Relaxed structures: Mg2GeSiN4

In Mg2GeSiN4, one Si atom in 4 was replaced by Fe or Ga. All runs used one cell of 32 atoms, in which the atoms and the lattice relaxed.

Fe substituting for Si in Mg2GeSiN4 (P21), 1 in 4, spin-polarized, relaxed in PBEsol (VASP):
32
Lattice="-5.4361 5.1315 0.0055 5.3702 5.0612 -0.019 0.0478 -5.0877 -6.5786" pbc="T T T"
N 0.355 -1.841 -5.859
N 0.276 3.239 -5.857
Ge 0.415 0.014 -5.754
Mg -3.141 2.598 -5.755
Mg 2.236 2.603 -5.734
Ge 0.373 5.089 -5.728
N -3.182 0.484 -5.555
N 2.21 0.515 -5.588
N -0.601 0.504 -4.265
N -0.637 5.621 -4.241
Mg -0.453 -2.472 -4.073
Si -2.274 0 -4.115
Si 3.093 0.029 -4.137
Mg -0.525 2.598 -4.067
N -2.428 3.414 -4.005
N 2.968 3.321 -3.919
N -2.899 0.746 -2.664
N 2.426 0.798 -2.707
Mg 0.476 0.083 -2.524
Si 2.298 2.546 -2.5
Fe -3.109 2.586 -2.474
Mg 0.467 5.152 -2.518
N 0.602 3.035 -2.354
N -4.886 3.156 -2.311
N 3.151 2.992 -1.02
N -2.187 3.026 -0.919
Mg -2.319 5.158 -0.864
Ge -0.38 2.535 -0.833
Mg 3.119 5.122 -0.83
Ge -0.476 7.651 -0.844
N -0.279 0.687 -0.705
N -0.348 5.79 -0.736

Ga substituting for Si in Mg2GeSiN4 (P21), 1 in 4, spin-polarized, relaxed in PBEsol (VASP):
32
Lattice="-5.4456 5.1149 0.0102 5.4333 5.1019 -0.0102 0.0185 -5.1083 -6.5708" pbc="T T T"
N 0.313 3.245 -5.861
N 0.38 -1.852 -5.838
Ge 0.41 0.007 -5.725
Mg -3.126 2.583 -5.729
Mg 2.281 2.627 -5.741
Ge 0.403 5.098 -5.717
N 2.217 0.512 -5.57
N -3.22 0.47 -5.53
N -0.638 0.49 -4.245
N -0.62 5.63 -4.234
Mg -0.492 -2.486 -4.077
Si -2.323 -0.027 -4.078
Si 3.124 0.049 -4.119
Mg -0.483 2.59 -4.079
N -2.37 3.432 -4.003
N 2.996 3.322 -3.917
N 2.44 0.801 -2.691
N 2.44 5.77 -2.656
Mg 0.474 0.072 -2.512
Ga -3.122 2.577 -2.471
Si 2.325 2.555 -2.492
Mg 0.482 5.138 -2.502
N 0.627 3.024 -2.35
N -4.958 3.113 -2.338
N 3.189 2.999 -1.011
N -2.123 3.101 -0.89
Ge -0.433 7.67 -0.851
Ge -0.361 2.557 -0.824
Mg 3.16 5.131 -0.833
Mg -2.282 5.193 -0.832
N -0.3 0.696 -0.699
N -0.308 5.809 -0.716
